Hf2S2SeTe (Pm)

Hf2S2SeTe was derived from Mo2S2SeTe (Pm; itself made from MoSe2 by substitution) by replacing Mo by Hf.

Method
The geometry is from PBE+D3(BJ) (VASP, 450 eV cutoff) under symmetry constraints.

Computing times, on virtual CPUs of a shared server
Method | k-points | One run
PBE+D3(BJ) (VASP) | 6×10×3 | 4.7 min on 2 CPUs
One run is the wall time to compute the 12-atom cell from scratch, at fixed geometry with those k-points, plus any analysis of its bands, orbitals and charges, which differs between methods.

The density of states is a broadened average over interpolated bands, and can be 20% or more from the value at the Fermi level itself. The formation energy's elemental references include the S8 molecule.

Structure
data_Hf2S2SeTe
_symmetry_space_group_name_H-M 'Pm'
_symmetry_Int_Tables_number 6
_cell_length_a 6.241
_cell_length_b 3.577
_cell_length_c 12.956
_cell_angle_alpha 90
_cell_angle_beta 91.42
_cell_angle_gamma 90
loop_
_atom_site_label
_atom_site_fract_x
_atom_site_fract_y
_atom_site_fract_z
S1 0.1828 0.5 0.6234
S2 0.3181 0 0.368
S3 0.1964 0.5 0.8623
S4 0.6874 0 0.6329
Se1 0.8091 0.5 0.1272
Se2 0.6899 0 0.8812
Hf1 0.1464 0.5 0.26
Hf2 0.3529 0 0.738
Hf3 0.6389 0 0.2492
Hf4 0.8591 0.5 0.7531
Te1 0.3022 0 0.098
Te2 0.8168 0.5 0.4068

Properties
Property | PBE+D3(BJ)
Formation energy (eV/atom) | −1.193
Volume per atom (Å³) | 24.09
Density of states within 0.4 eV of E_F (states/eV per atom) | 0.33

It has no band gap in PBE+D3(BJ).